Relaxed structures: Mg3FeSi2O8

Biaxial strain was applied to Mg3FeSi2O8 in the (001) plane. Positive strain is tensile. Indices refer to the conventional cell of the ordered crystal (Pmc21). The atoms and the rest of the lattice relaxed, so that the only stress is the imposed one.

Mg3FeSi2O8 (Pmc21), -1% biaxial strain in the (001) plane, spin-polarized, relaxed in r2SCAN (VASP):
{"group": "Pmc2_1", "cell": {"a": 5.956, "b": 4.702, "c": 10.322}, "sites": [["Fe", "2b", 0.5, 0.2309, 0.2215], ["Mg", "2a", 0, 0.2565, 0.7767], ["Mg", "4c", 0.2503, 0.2483, 0.4997], ["O", "2a", 0, 0.0306, 0.9475], ["O", "2a", 0, 0.4773, 0.5918], ["O", "2b", 0.5, 0.0149, 0.4131], ["O", "2b", 0.5, 0.4773, 0.0501], ["O", "4c", 0.2149, 0.027, 0.1631], ["O", "4c", 0.2779, 0.4729, 0.8383], ["Si", "2a", 0, 0.1806, 0.0926], ["Si", "2b", 0.5, 0.3273, 0.9047]]}

Mg3FeSi2O8 (Pmc21), -1% biaxial strain in the (001) plane, spin-polarized, relaxed in PBEsol (VASP):
{"group": "Pmc2_1", "cell": {"a": 5.965, "b": 4.711, "c": 10.319}, "sites": [["Fe", "2b", 0.5, 0.2322, 0.2213], ["Mg", "2a", 0, 0.256, 0.7768], ["Mg", "4c", 0.2508, 0.2478, 0.4998], ["O", "2a", 0, 0.0316, 0.9474], ["O", "2a", 0, 0.4736, 0.5921], ["O", "2b", 0.5, 0.0176, 0.4119], ["O", "2b", 0.5, 0.475, 0.0508], ["O", "4c", 0.216, 0.0289, 0.1641], ["O", "4c", 0.2773, 0.4743, 0.8376], ["Si", "2a", 0, 0.183, 0.093], ["Si", "2b", 0.5, 0.3262, 0.9038]]}

Mg3FeSi2O8 (Pmc21), +1% biaxial strain in the (001) plane, spin-polarized, relaxed in r2SCAN (VASP):
{"group": "Pmc2_1", "cell": {"a": 6.077, "b": 4.797, "c": 10.147}, "sites": [["Fe", "2b", 0.5, 0.2273, 0.2206], ["Mg", "2a", 0, 0.26, 0.7769], ["Mg", "4c", 0.2506, 0.2466, 0.4994], ["O", "2a", 0, 0.0286, 0.946], ["O", "2a", 0, 0.4814, 0.5907], ["O", "2b", 0.5, 0.0079, 0.4143], ["O", "2b", 0.5, 0.4836, 0.052], ["O", "4c", 0.2124, 0.0302, 0.1637], ["O", "4c", 0.2808, 0.4713, 0.8377], ["Si", "2a", 0, 0.1808, 0.0927], ["Si", "2b", 0.5, 0.3297, 0.9053]]}

Mg3FeSi2O8 (Pmc21), +1% biaxial strain in the (001) plane, spin-polarized, relaxed in PBEsol (VASP):
{"group": "Pmc2_1", "cell": {"a": 6.086, "b": 4.806, "c": 10.136}, "sites": [["Fe", "2b", 0.5, 0.2283, 0.2204], ["Mg", "2a", 0, 0.2595, 0.777], ["Mg", "4c", 0.251, 0.2461, 0.4993], ["O", "2a", 0, 0.0291, 0.946], ["O", "2a", 0, 0.4778, 0.5908], ["O", "2b", 0.5, 0.0106, 0.4133], ["O", "2b", 0.5, 0.4815, 0.0528], ["O", "4c", 0.2136, 0.0323, 0.1648], ["O", "4c", 0.2802, 0.4721, 0.8369], ["Si", "2a", 0, 0.1832, 0.0931], ["Si", "2b", 0.5, 0.3285, 0.9045]]}

Mg3FeSi2O8 (Pmc21), +2% biaxial strain in the (001) plane, spin-polarized, relaxed in r2SCAN (VASP):
{"group": "Pmc2_1", "cell": {"a": 6.137, "b": 4.844, "c": 10.066}, "sites": [["Fe", "2b", 0.5, 0.2257, 0.2201], ["Mg", "2a", 0, 0.2616, 0.7771], ["Mg", "4c", 0.2507, 0.2459, 0.4992], ["O", "2a", 0, 0.0277, 0.9454], ["O", "2a", 0, 0.4836, 0.5903], ["O", "2b", 0.5, 0.0045, 0.4148], ["O", "2b", 0.5, 0.4863, 0.0528], ["O", "4c", 0.2113, 0.0316, 0.164], ["O", "4c", 0.2822, 0.4706, 0.8375], ["Si", "2a", 0, 0.1807, 0.0928], ["Si", "2b", 0.5, 0.3309, 0.9054]]}

Mg3FeSi2O8 (Pmc21), +2% biaxial strain in the (001) plane, spin-polarized, relaxed in PBEsol (VASP):
{"group": "Pmc2_1", "cell": {"a": 6.146, "b": 4.854, "c": 10.049}, "sites": [["Fe", "2b", 0.5, 0.2272, 0.22], ["Mg", "2a", 0, 0.261, 0.7772], ["Mg", "4c", 0.2512, 0.2453, 0.4991], ["O", "2a", 0, 0.0279, 0.9453], ["O", "2a", 0, 0.4801, 0.5902], ["O", "2b", 0.5, 0.0073, 0.4137], ["O", "2b", 0.5, 0.4844, 0.0537], ["O", "4c", 0.2125, 0.0338, 0.1651], ["O", "4c", 0.2816, 0.471, 0.8367], ["Si", "2a", 0, 0.1831, 0.0933], ["Si", "2b", 0.5, 0.3296, 0.9048]]}

Mg3FeSi2O8 (Pmc21), +2% biaxial strain in the (001) plane, other dimensions held, spin-polarized, relaxed in r2SCAN (VASP):
{"group": "Pmc2_1", "cell": {"a": 6.137, "b": 4.844, "c": 10.232}, "sites": [["Fe", "2b", 0.5, 0.2284, 0.2199], ["Mg", "2a", 0, 0.2595, 0.7776], ["Mg", "4c", 0.2508, 0.2463, 0.4993], ["O", "2a", 0, 0.0289, 0.9469], ["O", "2a", 0, 0.483, 0.5906], ["O", "2b", 0.5, 0.0059, 0.4142], ["O", "2b", 0.5, 0.4839, 0.0512], ["O", "4c", 0.2115, 0.0324, 0.1631], ["O", "4c", 0.2823, 0.4701, 0.8384], ["Si", "2a", 0, 0.181, 0.0925], ["Si", "2b", 0.5, 0.33, 0.9056]]}

Mg3FeSi2O8 (Pmc21), +2% biaxial strain in the (001) plane, other dimensions held, spin-polarized, relaxed in PBEsol (VASP):
{"group": "Pmc2_1", "cell": {"a": 6.146, "b": 4.854, "c": 10.224}, "sites": [["Fe", "2b", 0.5, 0.2297, 0.2198], ["Mg", "2a", 0, 0.2591, 0.7776], ["Mg", "4c", 0.2512, 0.2456, 0.4992], ["O", "2a", 0, 0.0297, 0.9469], ["O", "2a", 0, 0.4791, 0.5907], ["O", "2b", 0.5, 0.0086, 0.4132], ["O", "2b", 0.5, 0.4818, 0.0521], ["O", "4c", 0.2127, 0.0348, 0.1641], ["O", "4c", 0.2817, 0.4708, 0.8376], ["Si", "2a", 0, 0.1836, 0.093], ["Si", "2b", 0.5, 0.3288, 0.9049]]}
